Relaxed structures: Ca2Ir4Ga3Sn

One point defect at a time was put into Ca2Ir4Ga3Sn: Ca-on-Ga antisite (4-fold site); Sn-on-Ir antisite (site 2 of 3). The perfect cell has 30 atoms. Its lattice was held, and the atoms relaxed.

A neutral Ca-on-Ga antisite (4-fold site) in Ca2Ir4Ga3Sn (P-4m2), 30-atom cell, relaxed in r2SCAN:
{"group": "C222", "cell": {"a": 6.058, "b": 18.175, "c": 10.346}, "sites": [["Ca", "2c", 0, 0.5, 0.5], ["Ca", "4k", 0.25, 0.25, 0.2258], ["Ca", "8l", 0.2492, 0.0852, 0.7776], ["Ga", "4h", 0, 0.1725, 0.5], ["Ga", "4k", 0.25, 0.25, 0.879], ["Ga", "8l", 0.2492, 0.4168, 0.1196], ["Ir", "2a", 0, 0, 0], ["Ir", "2b", 0, 0.5, 0], ["Ir", "4g", 0, 0.1671, 0], ["Ir", "4g", 0, 0.3328, 0], ["Ir", "4k", 0.25, 0.25, 0.6416], ["Ir", "8l", 0.2245, 0.0919, 0.3557], ["Sn", "2d", 0, 0, 0.5], ["Sn", "4h", 0, 0.3334, 0.5]]}

A neutral Ca-on-Ga antisite (4-fold site) in Ca2Ir4Ga3Sn (P-4m2), 30-atom cell, relaxed in PBEsol:
{"group": "C222", "cell": {"a": 6.0, "b": 18.0, "c": 10.401}, "sites": [["Ca", "2c", 0, 0.5, 0.5], ["Ca", "4k", 0.25, 0.25, 0.2261], ["Ca", "8l", 0.2496, 0.0848, 0.7774], ["Ga", "4h", 0, 0.1719, 0.5], ["Ga", "4k", 0.25, 0.25, 0.8772], ["Ga", "8l", 0.2492, 0.4167, 0.1208], ["Ir", "2a", 0, 0, 0], ["Ir", "2b", 0, 0.5, 0], ["Ir", "4g", 0, 0.1672, 0], ["Ir", "4g", 0, 0.3327, 0], ["Ir", "4k", 0.25, 0.25, 0.6422], ["Ir", "8l", 0.2252, 0.0916, 0.3545], ["Sn", "2d", 0, 0, 0.5], ["Sn", "4h", 0, 0.3335, 0.5]]}

A neutral Sn-on-Ir antisite (site 2 of 3) in Ca2Ir4Ga3Sn (P-4m2), 30-atom cell, relaxed in r2SCAN:
{"group": "C222", "cell": {"a": 6.058, "b": 18.175, "c": 10.346}, "sites": [["Ca", "4k", 0.25, 0.25, 0.2309], ["Ca", "8l", 0.2494, 0.4134, 0.7582], ["Ga", "2c", 0, 0.5, 0.5], ["Ga", "4h", 0, 0.1683, 0.5], ["Ga", "4k", 0.25, 0.25, 0.8808], ["Ga", "8l", 0.2293, 0.0877, 0.1344], ["Ir", "2a", 0, 0, 0], ["Ir", "4g", 0, 0.1666, 0], ["Ir", "4g", 0, 0.3372, 0], ["Ir", "4k", 0.25, 0.25, 0.6429], ["Ir", "8l", 0.2499, 0.4152, 0.3667], ["Sn", "2b", 0, 0.5, 0], ["Sn", "2d", 0, 0, 0.5], ["Sn", "4h", 0, 0.3303, 0.5]]}

A neutral Sn-on-Ir antisite (site 2 of 3) in Ca2Ir4Ga3Sn (P-4m2), 30-atom cell, relaxed in PBEsol:
{"group": "C222", "cell": {"a": 6.0, "b": 18.0, "c": 10.401}, "sites": [["Ca", "4k", 0.25, 0.25, 0.2315], ["Ca", "8l", 0.2487, 0.4136, 0.7579], ["Ga", "2c", 0, 0.5, 0.5], ["Ga", "4h", 0, 0.168, 0.5], ["Ga", "4k", 0.25, 0.25, 0.879], ["Ga", "8l", 0.2292, 0.0879, 0.1352], ["Ir", "2a", 0, 0, 0], ["Ir", "4g", 0, 0.1668, 0], ["Ir", "4g", 0, 0.3371, 0], ["Ir", "4k", 0.25, 0.25, 0.6436], ["Ir", "8l", 0.2495, 0.4154, 0.3654], ["Sn", "2b", 0, 0.5, 0], ["Sn", "2d", 0, 0, 0.5], ["Sn", "4h", 0, 0.3305, 0.5]]}
